Ba4Na4Se3SF4 (I4mm)

Ba4Na4Se3SF4 was derived from BaAgSeF (P4/nmm) by replacing Ag by Na, then replacing 25% of the Se by S in an ordered pattern.

How was it computed?
We optimised the atoms and lattice with plane-wave HSE06 in VASP, keeping the symmetry. For comparison we relaxed it with r2SCAN (VASP).

Computing times, on virtual CPUs of a shared Intel Xeon server
Method | k-points | One run
HSE06 (VASP) | 2×2×2 | 7.4 min on 8 CPUs
r2SCAN (VASP) | 4×4×4 | 4 min on 12 CPUs
Hartree-Fock (VASP) | 2×2×2 | 6.7 min on 8 CPUs
One run is the wall time to compute the 16-atom cell from scratch, at fixed geometry with those k-points, plus any analysis of its bands, orbitals and charges, which differs between methods. Semilocal runs correct the energies, forces and stresses of HSE06 (VASP) for a coarse k-mesh, and a single run's time leaves them out.

The formation energy's elemental references include the S8 molecule. The HSE06 k-mesh is coarse, which can put its gap about 0.1 eV off.

Where are the atoms?
The crystal is tetragonal (I4mm). Its primitive cell in POSCAR format:
Ba4Na4Se3SF4
1.0
-4.3978 4.3978 0
-4.3978 -4.3978 0
4.3978 0 9.8865
F S Se Na Ba
4 1 3 4 4
Direct
0.2502 0.2502 0.5017
0.7515 0.7515 0.5017
0.2502 0.7515 0.5017
0.7515 0.2502 0.5017
0.1601 0.1601 0.8202
0.6569 0.6569 0.8139
0.3419 0.8419 0.1839
0.8419 0.3419 0.1839
0.0018 0.0018 0.9966
0.4949 0.4949 0.9966
0.0018 0.4949 0.9966
0.4949 0.0018 0.9966
0.9249 0.9249 0.3499
0.4261 0.4261 0.3522
0.5757 0.0757 0.6513
0.0757 0.5757 0.6513

What does the calculation predict?
Property | Method and value
Band gap (eV) | HSE06 gives 3.87, r2SCAN gives 3.54
Formation energy (eV/atom) | HSE06 gives −2.514, r2SCAN gives −2.646
Volume per atom (Å³) | HSE06 gives 23.90, r2SCAN gives 23.78

In HSE06 the gap is direct in this ordered cell; the valence edge is mainly Se p. Hartree-Fock typically makes a semiconductor's gap 5.9 eV too wide. Hartree-Fock in the program VASP disagrees on the band gap, giving 10.02 eV.

What is known of its stability?
At 0 K, the machine-learned potential PET-MAD-S 1.6 finds no imaginary vibration in a supercell of 64 atoms.